Relaxed structures: La2PtSe

In La2PtSe, every Pt atom was replaced by Ru, Rh or Sn. Each began in the structure of La2PtSe, and the atoms and the lattice relaxed within its symmetry.

La2PtSe (P4/mmm), relaxed in PBEsol (our DFT code):
{"group": "P4/mmm", "cell": {"a": 4.237, "c": 6.041}, "sites": [["La", "1a", 0, 0, 0], ["La", "1d", 0.5, 0.5, 0.5], ["Pt", "1b", 0, 0, 0.5], ["Se", "1c", 0.5, 0.5, 0]]}

La2PtSe (P4/mmm), relaxed in r2SCAN+SOC (our DFT code):
{"group": "P4/mmm", "cell": {"a": 4.296, "c": 6.12}, "sites": [["La", "1a", 0, 0, 0], ["La", "1d", 0.5, 0.5, 0.5], ["Pt", "1b", 0, 0, 0.5], ["Se", "1c", 0.5, 0.5, 0]]}

La2PtSe (P4/mmm), relaxed in mBEEF (VASP):
{"group": "P4/mmm", "cell": {"a": 4.285, "c": 6.082}, "sites": [["La", "1a", 0, 0, 0], ["La", "1d", 0.5, 0.5, 0.5], ["Pt", "1b", 0, 0, 0.5], ["Se", "1c", 0.5, 0.5, 0]]}

La2PtSe (P4/mmm), relaxed in HSE06 (our DFT code) (doubtful: the k-mesh, or the interpolation on it, may be too coarse):
{"group": "P4/mmm", "cell": {"a": 4.25, "c": 6.241}, "sites": [["La", "1a", 0, 0, 0], ["La", "1d", 0.5, 0.5, 0.5], ["Pt", "1b", 0, 0, 0.5], ["Se", "1c", 0.5, 0.5, 0]]}

La2RuSe (P4/mmm), unstable to distortion according to a learned potential, relaxed in PBEsol (our DFT code):
{"group": "P4/mmm", "cell": {"a": 4.201, "c": 5.816}, "sites": [["La", "1a", 0, 0, 0], ["La", "1d", 0.5, 0.5, 0.5], ["Ru", "1b", 0, 0, 0.5], ["Se", "1c", 0.5, 0.5, 0]]}

La2RuSe (P4/mmm), unstable to distortion according to a learned potential, relaxed in r2SCAN+SOC (our DFT code):
{"group": "P4/mmm", "cell": {"a": 4.278, "c": 5.884}, "sites": [["La", "1a", 0, 0, 0], ["La", "1d", 0.5, 0.5, 0.5], ["Ru", "1b", 0, 0, 0.5], ["Se", "1c", 0.5, 0.5, 0]]}

La2RuSe (P4/mmm), unstable to distortion according to a learned potential, relaxed in mBEEF (VASP):
{"group": "P4/mmm", "cell": {"a": 4.272, "c": 5.847}, "sites": [["La", "1a", 0, 0, 0], ["La", "1d", 0.5, 0.5, 0.5], ["Ru", "1b", 0, 0, 0.5], ["Se", "1c", 0.5, 0.5, 0]]}

La2RuSe (P4/mmm), unstable to distortion according to a learned potential, relaxed in HSE06 (our DFT code):
{"group": "P4/mmm", "cell": {"a": 4.271, "c": 5.865}, "sites": [["La", "1a", 0, 0, 0], ["La", "1d", 0.5, 0.5, 0.5], ["Ru", "1b", 0, 0, 0.5], ["Se", "1c", 0.5, 0.5, 0]]}

La2RhSe (P4/mmm), unstable to distortion according to a learned potential, relaxed in PBEsol (our DFT code):
{"group": "P4/mmm", "cell": {"a": 4.208, "c": 5.93}, "sites": [["La", "1a", 0, 0, 0], ["La", "1d", 0.5, 0.5, 0.5], ["Rh", "1b", 0, 0, 0.5], ["Se", "1c", 0.5, 0.5, 0]]}

La2RhSe (P4/mmm), unstable to distortion according to a learned potential, relaxed in r2SCAN+SOC (our DFT code):
{"group": "P4/mmm", "cell": {"a": 4.272, "c": 6.013}, "sites": [["La", "1a", 0, 0, 0], ["La", "1d", 0.5, 0.5, 0.5], ["Rh", "1b", 0, 0, 0.5], ["Se", "1c", 0.5, 0.5, 0]]}

La2RhSe (P4/mmm), unstable to distortion according to a learned potential, relaxed in mBEEF (VASP):
{"group": "P4/mmm", "cell": {"a": 4.26, "c": 5.983}, "sites": [["La", "1a", 0, 0, 0], ["La", "1d", 0.5, 0.5, 0.5], ["Rh", "1b", 0, 0, 0.5], ["Se", "1c", 0.5, 0.5, 0]]}

La2RhSe (P4/mmm), unstable to distortion according to a learned potential, relaxed in HSE06 (our DFT code) (doubtful: the k-mesh, or the interpolation on it, may be too coarse):
{"group": "P4/mmm", "cell": {"a": 4.29, "c": 5.918}, "sites": [["La", "1a", 0, 0, 0], ["La", "1d", 0.5, 0.5, 0.5], ["Rh", "1b", 0, 0, 0.5], ["Se", "1c", 0.5, 0.5, 0]]}

La2SnSe (P4/mmm), relaxed in PBEsol (our DFT code):
{"group": "P4/mmm", "cell": {"a": 4.433, "c": 6.272}, "sites": [["La", "1a", 0, 0, 0], ["La", "1d", 0.5, 0.5, 0.5], ["Se", "1c", 0.5, 0.5, 0], ["Sn", "1b", 0, 0, 0.5]]}

La2SnSe (P4/mmm), relaxed in r2SCAN+SOC (our DFT code):
{"group": "P4/mmm", "cell": {"a": 4.511, "c": 6.365}, "sites": [["La", "1a", 0, 0, 0], ["La", "1d", 0.5, 0.5, 0.5], ["Se", "1c", 0.5, 0.5, 0], ["Sn", "1b", 0, 0, 0.5]]}

La2SnSe (P4/mmm), relaxed in mBEEF (VASP):
{"group": "P4/mmm", "cell": {"a": 4.488, "c": 6.343}, "sites": [["La", "1a", 0, 0, 0], ["La", "1d", 0.5, 0.5, 0.5], ["Se", "1c", 0.5, 0.5, 0], ["Sn", "1b", 0, 0, 0.5]]}

La2SnSe (P4/mmm), relaxed in HSE06 (our DFT code):
{"group": "P4/mmm", "cell": {"a": 4.493, "c": 6.342}, "sites": [["La", "1a", 0, 0, 0], ["La", "1d", 0.5, 0.5, 0.5], ["Se", "1c", 0.5, 0.5, 0], ["Sn", "1b", 0, 0, 0.5]]}
